Crystal record: Ta2AlWN2 (P21/m)

Ta2AlWN2 was built from TaMoN (P4/nmm) by making a 2 + 2 superlattice of Mo and W (100) planes, then replacing Mo by Al.

How was it computed?
We optimised the atoms and lattice with plane-wave r2SCAN in VASP, keeping the symmetry. For comparison we relaxed it with the machine-learned potential SevenNet-0.

Computing times, on virtual CPUs of a shared Intel Xeon server
Method | k-points | One run
r2SCAN (VASP) | 10×5×4 | 3.2 min on 4 CPUs
SevenNet-0 | n/a | under 1 s on 1 CPU
One run is the wall time to compute the 12-atom cell from scratch, at fixed geometry with those k-points, plus any analysis of its bands, orbitals and charges, which differs between methods.

The density of states is a broadened average over interpolated bands, and can be 20% or more from the value at the Fermi level itself.

Where are the atoms?
The crystal is monoclinic (P21/m). Its primitive cell in POSCAR format:
Ta2AlWN2
1.0
-3.098 0 0
0 -0.0201 -5.9386
0 -8.0478 -0.0234
N W Al Ta
4 2 2 4
Direct
0 0.7493 0.879
0 0.2537 0.8917
0.5 0.9963 0.1083
0.5 0.5007 0.121
0 0.75 0.6037
0.5 0.5 0.3963
0 0.2532 0.5942
0.5 0.9968 0.4058
0 0.7503 0.1706
0 0.2446 0.1648
0.5 0.0054 0.8352
0.5 0.4997 0.8294

What is known of its stability?
At 0 K, SevenNet-0 finds no imaginary vibration in a supercell of 24 atoms.

What does the calculation predict?
Property | r2SCAN | SevenNet-0
Formation energy (eV/atom) | −0.754 | −0.712
Volume per atom (Å³) | 12.34 | 12.29
Bulk modulus (GPa) | n/a | 225
Density of states within 0.4 eV of E_F (states/eV per atom) | 0.37 | n/a

It has no band gap in r2SCAN, and the states at the Fermi level are mainly Ta d and W d.